Relaxed structures: Hg2PI

In Hg2PI, every I atom was replaced by Cl or Br. Each began in the structure of Hg2PI, and the atoms and the lattice relaxed within its symmetry.

Hg2PBr (R3m), held on the lattice of Hg2PI, relaxed in PBE+D3(BJ) (VASP):
{"group": "R3m", "cell": {"a": 4.375, "c": 22.995}, "sites": [["Br", "3a", 0, 0, 0.124], ["Hg", "3a", 0, 0, 0.5234], ["Hg", "3a", 0, 0, 0.9724], ["P", "3a", 0, 0, 0.6302]]}
